Monoclinic Ga3BAsSb2P from first principles

This crystal was modelled from Ga3AlAsSb3 (Pmm2; itself made from GaSb by substitution) by replacing 33.3% of the Sb by P in an ordered pattern, then replacing Al by B.

How was it computed?
The geometry is from r2SCAN (our DFT code, 500 eV cutoff) under symmetry constraints. Values from PBEsol (our DFT code) follow a separate relaxation.

Computing times, on virtual CPUs of a shared AMD EPYC server
Method | k-points | One run
r2SCAN (our DFT code) | 9×5×7 | 2.6 min on 1 CPU
PBEsol (our DFT code) | 9×5×7 | 93 s on 1 CPU
r2SCAN+SOC (our DFT code) | 9×5×7 | 3.1 min on 2 CPUs
HSE06 (our DFT code) | 9×5×7 | 2.5 min on 8 CPUs
One run is the wall time to compute the 8-atom cell from scratch, at fixed geometry with those k-points, plus any analysis of its bands, orbitals and charges, which differs between methods.

The formation energy's elemental references include orthorhombic P. The hardness isn't simulated, but is estimated as 0.151 times the shear modulus, by Teter's empirical rule. In tests on known covalent crystals, that was typically within 20% of the measured hardness, and at times 50% off. It leaves out the hardening of real samples by alloying, dopants and other defects.

What does the calculation predict?
Property | Method and value
Formation energy (eV/atom) | r2SCAN gives −0.105, PBEsol gives −0.019
Volume per atom (Å³) | r2SCAN gives 22.22, PBEsol gives 21.88
Bulk modulus (GPa) | PBEsol gives 69
Vickers hardness estimate (GPa) | PBEsol gives 6.4

It has no band gap in r2SCAN. TM in the program VASP has no result, as its relaxation didn't settle in 14 steps.

What is known of its stability?
At 0 K, r2SCAN finds no imaginary vibration at the zone centre.

Where are the atoms?
The crystal is monoclinic (Pm). Its primitive cell in JSON:
{"lattice_angstrom": [[0.0, 0.0, 3.9638], [7.9962, -0.0132, 0.0], [-0.0093, 5.6096, 0.0]], "species": ["B", "Ga", "Ga", "Ga", "As", "P", "Sb", "Sb"], "fractional": [[0.5, 0.9781, 0.4969], [0.0, 0.7811, 0.0314], [0.5, 0.5235, 0.4826], [0.0, 0.2179, 0.9731], [0.0, 0.9833, 0.7002], [0.5, 0.7861, 0.2734], [0.0, 0.5096, 0.7743], [0.5, 0.2205, 0.2681]]}